Relaxed structures: Pt2BeGa

In Pt2BeGa, every Ga atom was replaced by Si, Ge or Ag. Each began in the structure of Pt2BeGa, and the atoms and the lattice relaxed within its symmetry.

Pt2BeSi (Fm-3m), held on the lattice of Pt2BeGa, relaxed in PBEsol (VASP):
{"group": "Fm-3m", "cell": {"a": 5.943}, "sites": [["Be", "4b", 0, 0, 0.5], ["Pt", "8c", 0.25, 0.25, 0.25], ["Si", "4a", 0, 0, 0]]}
